Relaxed structures: Co2PtCu2

In Co2PtCu2, one Cu atom in 14 was replaced by Mn or Ag. All runs used one cell of 35 atoms, in which the atoms and the lattice relaxed.

Co2PtCu2 (C2/m), spin-polarized, relaxed in r2SCAN (doubtful: the cell's symmetry or starting geometry may have kept it from a lower structure):
{"group": "C2/m", "cell": {"a": 4.44, "b": 12.897, "c": 2.63, "beta": 126.28}, "sites": [["Co", "4g", 0, 0.2948, 0], ["Cu", "4g", 0, 0.1053, 0], ["Pt", "2b", 0, 0.5, 0]]}

Co2PtCu2 (C2/m), spin-polarized, relaxed in PBEsol:
{"group": "C2/m", "cell": {"a": 4.337, "b": 13.023, "c": 2.634, "beta": 127.38}, "sites": [["Co", "4g", 0, 0.294, 0], ["Cu", "4g", 0, 0.1073, 0], ["Pt", "2b", 0, 0.5, 0]]}

Mn substituting for Cu in Co2PtCu2 (C2/m), 1 in 14, spin-polarized, relaxed in r2SCAN (doubtful: the cells may differ in a second way, such as a distortion that only some of them made, so their differences needn't come from the stated change):
35
Lattice="2.6844 -6.9 0 4.0324 1.7272 -6.5977 4.0324 1.7272 6.5977" pbc="T T T"
Cu 4.032 1.727 -5.162
Co 5.329 -3.424 -3.884
Co 5.42 -0.022 -3.884
Co 4.125 -5.141 -2.751
Co 6.625 1.696 -2.751
Co 3.975 -1.728 -2.716
Co 6.774 -1.717 -2.716
Co 4.032 1.727 -2.678
Cu 2.694 -3.482 -1.42
Cu 5.394 -3.421 -1.409
Cu 8.059 -3.439 -1.383
Cu 2.69 -0.006 -1.383
Cu 5.355 -0.024 -1.409
Cu 8.055 0.036 -1.42
Pt 4.039 -5.154 0.005
Pt 1.344 -1.76 0.005
Pt 4.022 -1.747 -0.002
Pt 6.727 -1.698 -0.002
Pt 9.405 -1.685 0.005
Pt 4.032 1.727 -0.011
Pt 6.71 1.708 0.005
Cu 2.708 -3.487 1.424
Cu 8.065 -3.45 1.371
Cu 5.408 -3.42 1.403
Cu 2.685 0.005 1.371
Cu 5.341 -0.026 1.403
Cu 8.041 0.042 1.424
Co 3.946 -1.717 2.704
Co 6.804 -1.728 2.704
Co 4.032 1.727 2.72
Co 4.136 -5.172 2.755
Co 6.614 1.726 2.755
Co 5.316 -3.398 3.858
Co 5.433 -0.048 3.858
Mn 4.032 1.727 5.215

Mn substituting for Cu in Co2PtCu2 (C2/m), 1 in 14, spin-polarized, relaxed in PBEsol:
35
Lattice="2.6312 -6.9059 0 3.9478 1.7269 -6.5203 3.9478 1.7269 6.5203" pbc="T T T"
Cu 3.948 1.727 -5.117
Co 5.274 -3.441 -3.833
Co 5.253 -0.011 -3.833
Co 3.958 -5.177 -2.695
Co 3.934 -1.731 -2.688
Co 6.593 -1.721 -2.688
Co 3.948 1.727 -2.681
Co 6.568 1.725 -2.695
Cu 2.632 -3.454 -1.406
Cu 5.265 -3.447 -1.404
Cu 7.895 -3.449 -1.4
Cu 2.631 -0.003 -1.4
Cu 5.262 -0.005 -1.404
Cu 7.895 0.002 -1.406
Pt 3.951 -5.176 -0.004
Pt 1.316 -1.733 -0.001
Pt 3.946 -1.732 0
Pt 6.58 -1.72 0
Pt 9.211 -1.719 -0.001
Pt 3.948 1.727 -0.005
Pt 6.576 1.723 -0.004
Cu 2.641 -3.46 1.405
Cu 7.895 -3.452 1.397
Cu 5.275 -3.447 1.403
Cu 2.631 0 1.397
Cu 5.252 -0.005 1.403
Cu 7.886 0.008 1.405
Co 3.965 -5.183 2.692
Co 3.928 -1.726 2.682
Co 6.598 -1.727 2.682
Co 3.948 1.727 2.7
Co 6.562 1.731 2.692
Co 5.253 -3.445 3.828
Co 5.274 -0.007 3.828
Mn 3.948 1.727 5.153

Ag substituting for Cu in Co2PtCu2 (C2/m), 1 in 14, spin-polarized, relaxed in r2SCAN (doubtful: the cells may differ in a second way, such as a distortion that only some of them made, so their differences needn't come from the stated change):
35
Lattice="2.6807 -6.9986 0 4.0225 1.7502 -6.573 4.0225 1.7502 6.573" pbc="T T T"
Cu 4.023 1.75 -5.16
Co 5.317 -3.455 -3.86
Co 5.408 -0.043 -3.86
Co 4.171 -5.208 -2.757
Co 6.555 1.71 -2.757
Co 3.967 -1.761 -2.691
Co 6.759 -1.737 -2.691
Co 4.023 1.75 -2.699
Cu 2.702 -3.552 -1.402
Cu 5.392 -3.474 -1.391
Cu 8.031 -3.49 -1.354
Cu 2.694 -0.008 -1.354
Cu 5.334 -0.024 -1.391
Cu 8.024 0.054 -1.402
Pt 1.354 -1.824 0.044
Pt 4.018 -1.776 -0.007
Pt 6.708 -1.723 -0.007
Pt 9.372 -1.674 0.044
Pt 4.023 1.75 -0.019
Pt 4.043 -5.197 0.052
Pt 6.683 1.699 0.052
Cu 2.708 -3.518 1.435
Cu 8.067 -3.488 1.355
Cu 5.397 -3.449 1.394
Cu 2.659 -0.01 1.355
Cu 5.329 -0.049 1.394
Cu 8.017 0.02 1.435
Co 4.023 1.75 2.565
Co 4.108 -5.227 2.744
Co 6.787 -1.772 2.703
Co 3.939 -1.726 2.703
Co 6.618 1.728 2.744
Co 5.245 -3.418 3.837
Co 5.481 -0.08 3.837
Ag 4.023 1.75 5.109

Ag substituting for Cu in Co2PtCu2 (C2/m), 1 in 14, spin-polarized, relaxed in PBEsol:
35
Lattice="2.6425 -6.9303 0 3.9622 1.732 -6.5477 3.9622 1.732 6.5477" pbc="T T T"
Cu 3.962 1.732 -5.143
Co 5.288 -3.442 -3.844
Co 5.278 -0.025 -3.844
Co 4.04 -5.162 -2.741
Co 3.942 -1.743 -2.678
Co 6.625 -1.724 -2.678
Co 3.962 1.732 -2.693
Co 6.527 1.696 -2.741
Cu 2.656 -3.497 -1.423
Cu 5.302 -3.456 -1.406
Cu 7.914 -3.463 -1.377
Cu 2.652 -0.004 -1.377
Cu 5.265 -0.01 -1.406
Cu 7.911 0.031 -1.423
Pt 3.979 -5.14 0.047
Pt 1.332 -1.813 0.043
Pt 3.962 -1.755 -0.01
Pt 6.605 -1.711 -0.01
Pt 9.235 -1.653 0.043
Pt 3.962 1.732 -0.009
Pt 6.588 1.674 0.047
Cu 7.945 -3.452 1.374
Cu 5.311 -3.437 1.402
Cu 2.622 -0.014 1.374
Cu 5.256 -0.029 1.402
Cu 2.669 -3.462 1.453
Cu 7.897 -0.004 1.453
Co 3.962 1.732 2.603
Co 3.996 -5.197 2.717
Co 6.623 -1.752 2.688
Co 3.944 -1.714 2.688
Co 6.571 1.73 2.717
Co 5.208 -3.418 3.819
Co 5.359 -0.049 3.819
Ag 3.962 1.732 5.114
